Relaxed structures from a DFT study of InAs (F-43m)

They can include metastable forms, forms that only their symmetry keeps from distorting, and reference structures, such as a clean host or a free molecule. Many lattices were held, and may come from another functional.

The perfect crystal (InAs), relaxed in PBEsol with the lattice free:
{"group": "F-43m", "cell": {"a": 6.123}, "sites": [["As", "4d", 0.25, 0.25, 0.75], ["In", "4a", 0, 0, 0]]}
